Relaxed structures: InGa2AlO6

One point defect at a time was put into InGa2AlO6: Al vacancy; In-on-Ga antisite (site 2 of 2); In vacancy. The perfect cell has 40 atoms. Its lattice was held, and the atoms relaxed.

A neutral Al vacancy in InGa2AlO6 (R3), 40-atom cell, spin-polarized, relaxed in LDA:
{"group": "R3", "cell": {"a": 10.032, "c": 13.433}, "sites": [["Al", "9b", 0.1639, 0.3346, 0.1801], ["Ga", "3a", 0, 0, 0.1475], ["Ga", "3a", 0, 0, 0.3575], ["Ga", "9b", 0.0007, 0.5042, 0.1456], ["Ga", "9b", 0.1672, 0.3404, 0.694], ["In", "3a", 0, 0, 0.6574], ["In", "9b", 0.001, 0.503, 0.6308], ["O", "9b", 0.0015, 0.3475, 0.7584], ["O", "9b", 0.0025, 0.6934, 0.5775], ["O", "9b", 0.0053, 0.8318, 0.7494], ["O", "9b", 0.007, 0.1909, 0.5837], ["O", "9b", 0.0162, 0.8342, 0.0876], ["O", "9b", 0.022, 0.1586, 0.2485], ["O", "9b", 0.1739, 0.6857, 0.0879], ["O", "9b", 0.1746, 0.4669, 0.5861]]}

A neutral In-on-Ga antisite (site 2 of 2) in InGa2AlO6 (R3), 40-atom cell, relaxed in LDA:
{"group": "R3", "cell": {"a": 10.032, "c": 13.433}, "sites": [["Al", "3a", 0, 0, 0.8489], ["Al", "9b", 0.1683, 0.8302, 0.1818], ["Ga", "3a", 0, 0, 0.3567], ["Ga", "9b", 0.0049, 0.5022, 0.3555], ["Ga", "9b", 0.1666, 0.3335, 0.4788], ["In", "3a", 0, 0, 0.1358], ["In", "3a", 0, 0, 0.6331], ["In", "9b", 0.1671, 0.8313, 0.9654], ["O", "9b", 0.0034, 0.8505, 0.7567], ["O", "9b", 0.0071, 0.3504, 0.7574], ["O", "9b", 0.0091, 0.1975, 0.5829], ["O", "9b", 0.0095, 0.6998, 0.582], ["O", "9b", 0.0123, 0.8123, 0.0874], ["O", "9b", 0.0284, 0.1651, 0.2523], ["O", "9b", 0.1739, 0.0301, 0.9177], ["O", "9b", 0.1743, 0.159, 0.4239]]}

A neutral In vacancy in InGa2AlO6 (R3), 40-atom cell, spin-polarized, relaxed in LDA:
{"group": "R3", "cell": {"a": 10.032, "c": 13.433}, "sites": [["Al", "3a", 0, 0, 0.834], ["Al", "9b", 0.001, 0.5002, 0.8491], ["Ga", "3a", 0, 0, 0.143], ["Ga", "3a", 0, 0, 0.3566], ["Ga", "9b", 0.0048, 0.5039, 0.1449], ["Ga", "9b", 0.016, 0.5106, 0.3565], ["In", "9b", 0.0038, 0.5016, 0.6337], ["O", "9b", 0.005, 0.6972, 0.5845], ["O", "9b", 0.0065, 0.349, 0.7551], ["O", "9b", 0.0087, 0.8249, 0.0896], ["O", "9b", 0.0126, 0.2133, 0.5814], ["O", "9b", 0.0205, 0.1568, 0.2491], ["O", "9b", 0.1576, 0.1571, 0.7607], ["O", "9b", 0.1706, 0.031, 0.9165], ["O", "9b", 0.1751, 0.687, 0.0903]]}
